Orthorhombic AlWCN from first principles

AlWCN was built from CrWCN (Pmm2; itself made from WN by substitution) by replacing Cr by Al.

Structure relaxed by r2SCAN in the program VASP. Relaxed separately: PBEsol (VASP) and the machine-learned potential PET-OMat-S.

Computing times, on virtual CPUs of a shared Intel Xeon server
Method | k-points | One run
r2SCAN (VASP) | 13×13×8 | 2.4 min on 1 CPU
PBEsol (VASP) | 13×13×8 | 56 s on 1 CPU
LAK (VASP) | 13×13×8 | 3.1 min on 1 CPU
PET-OMat-S | n/a | under 1 s on 1 CPU
One run is the wall time to compute the 4-atom cell from scratch, at fixed geometry with those k-points, plus any analysis of its bands, orbitals and charges, which differs between methods.

A machine-learned potential finds that this structure, once disturbed, distorts and gains at least 190 meV per atom. The formation energy's elemental references include diamond-cubic C. The Fermi velocity is from interpolated bands, which at times puts it 10 to 20% too low. The density of states is a broadened average over interpolated bands, and can be 20% or more from the value at the Fermi level itself.

Property | Method and value
Formation energy (eV/atom) | r2SCAN gives 0.012, PBEsol gives −0.015, PET-OMat-S gives 0.041
Volume per atom (Å³) | r2SCAN gives 10.11, PBEsol gives 10.04, PET-OMat-S gives 10.22
Density of states at E_F (states/eV per atom) | r2SCAN gives 0.33, PBEsol gives 0.40
Mean Fermi velocity (10⁵ m/s) | r2SCAN gives 3.6, PBEsol gives 3.5

It has no band gap in r2SCAN, and the states at the Fermi level are mainly W d.

At 0 K, PET-OMat-S finds it unstable against strain.

The crystal is orthorhombic (Pmm2). Its primitive cell in extended XYZ format, in Å:
4
Lattice="2.9165 0 0 0 2.7459 0 0 0 5.0509" pbc="T T T"
C 0 0 4.193
N 1.458 0 1.73
Al 1.458 1.373 4.951
W 0 1.373 2.595